Crystal record: TaV2W2Mo (Amm2)

This crystal was modelled from TaNb2W2Mo (Amm2; itself made from NbWMo by substitution) by replacing Nb by V.

We optimised the atoms and lattice with plane-wave r2SCAN, keeping the symmetry. For comparison we relaxed it with the hybrid HSE06.

Computing times, on virtual CPUs of a shared AMD EPYC server
Method | k-points | One run
r2SCAN | 11×8×8 | 95 s on 1 CPU
r2SCAN+SOC | 11×8×8 | 1.8 min on 8 CPUs
HSE06 | 9×7×7 | 54 s on 6 CPUs
One run is the wall time to compute the 6-atom cell from scratch, at fixed geometry with those k-points, plus any analysis of its bands, orbitals and charges, which differs between methods.

The plasma energy is the unscreened one, from the bands' slopes on the Fermi surface, which was sampled on a fine grid of its own, and not on the k-mesh. It is not the plasmon's energy, which is shifted by transitions between bands. Among metals that have been measured, Drude fits to optical data mostly come within 10% of such values for simple and noble metals. They are up to about 40% lower for transition metals and their compounds, and lower still for strongly correlated ones. The mean over directions is a root mean square. Spin-orbit coupling can matter with Ta and W: in tests on metals with 5d elements, it lowered the plasma energy by 5% typically and 17% at most. The resistivity is only the part that phonons cause in a perfect, ordered crystal, by the Boltzmann equation with harmonic phonons and no thermal expansion. In tests, half of 74 compounds measured 1.1 to 2 times r2SCAN's value, or 1.2 to 2.1 times PBEsol's, in part from their defects. A quarter measured more, carbides often several times as much, and a few about a third less than was computed. Spin-orbit coupling is left out, and can matter with Ta or W: in tests with Ta, W, Re, Ir and Pt, leaving it out put the resistivity 4 to 36% low. The mean over directions is the inverse of the mean conductivity, and is near a polycrystal's value. HSE06 tends to make a metal's bands too wide and its moments too large, so a GGA is often nearer to measurement.

The crystal is orthorhombic (Amm2). Its primitive cell in POSCAR format:
TaV2W2Mo
1.0
3.1333 0 0
0 2.2396 6.5432
0 -2.2396 6.5432
V Mo Ta W
2 1 1 2
Direct
0.5 0.1662 0.1662
0 0.671 0.671
0 0.0026 0.0026
0.5 0.503 0.503
0.5 0.8306 0.8306
0 0.3266 0.3266

At 0 K, r2SCAN finds no imaginary vibration in a supercell of 216 atoms.

Property | Method and value
Formation energy (eV/atom) | r2SCAN gives −0.074, HSE06 gives −0.082
Volume per atom (Å³) | r2SCAN gives 15.31, HSE06 gives 15.18
Resistivity from phonons at 300 K (mean over directions), in μΩ cm | r2SCAN gives 10.2
Drude plasma energy (mean over directions), in eV | r2SCAN gives 6.54

It has no band gap in r2SCAN. It has none in HSE06 either.